Computed properties of Na2AgF3 (P-3m1)

The starting structure is a calculated one from the Alexandria database (agm002147776).

VASP relaxed the cell in HSE06, with PBE PAW potentials (F, Na_pv, Ag), a 520 eV cutoff, Gaussian smearing of 0.02 eV, 25% exact exchange screened at 0.2 1/Å, and energies, forces and stresses corrected to twice the k-points along each axis by r2SCAN's change. A copy was also relaxed with r2SCAN (VASP).

Computing times, on virtual CPUs of a shared AMD EPYC server
Method | k-points | One run
HSE06 (VASP) | 5×5×2 | not given
r2SCAN (VASP) | 8×8×3 | not given
TASK (VASP) | 8×8×3 | not given
rSCAN (Quantum ESPRESSO) | 8×8×3 | 2.1 min on 2 CPUs
PBEsol0 (VASP) | 5×5×2 | not given
RPA@r2SCAN (VASP) | n/a | not given
One run is the wall time to compute the 6-atom cell from scratch, at fixed geometry with those k-points, plus any analysis of its bands, orbitals and charges, which differs between methods. Semilocal runs correct the energies, forces and stresses of HSE06 (VASP) and PBEsol0 (VASP) for a coarse k-mesh, and a single run's time leaves them out. The RPA's time for a cell covers about twenty starts of its program, on the primitive cell and several k-meshes, which count as one run.

A machine-learned potential finds that this structure, once disturbed, distorts and gains at least 23 meV per atom. The HSE06 k-mesh is coarse, which can put its gap about 0.05 eV off.

Band gap (eV): HSE06 gives 3.75, r2SCAN gives 2.26
Formation energy (eV/atom): HSE06 gives −2.248, r2SCAN gives −2.378
Volume per atom (Å³): HSE06 gives 13.48, r2SCAN gives 12.83
Harmonic-mean electron mass (m_e): HSE06 gives 0.744, r2SCAN gives 0.775

In HSE06 the gap is indirect; the valence edge is mainly Ag d and F p. TASK in the program VASP disagrees on the harmonic-mean electron mass, giving 0.977 m_e.

At 0 K, PBEsol in the program VASP finds almost no stiffness against one strain, though local-orbital WC in the program SIESTA finds no imaginary vibration at the zone centre. The RPA's numerical error is about 5 meV per atom in a crystal with a clear gap and 15 in one without, or at times three times that, so it doesn't resolve smaller differences. In RPA@r2SCAN (VASP), at the HSE06 geometry, this crystal's formation energy from the elements is −2.316 eV/atom.

The crystal is trigonal (P-3m1). Its primitive cell in JSON:
{"lattice_angstrom": [[3.319, 0.0, 0.0], [-1.6595, 2.8743, 0.0], [0.0, 0.0, 8.477]], "species": ["F", "F", "F", "Na", "Na", "Ag"], "fractional": [[0.0, 0.0, 0.5], [0.3333, 0.6667, 0.8101], [0.6667, 0.3333, 0.1899], [0.3333, 0.6667, 0.3429], [0.6667, 0.3333, 0.6571], [0.0, 0.0, 0.0]]}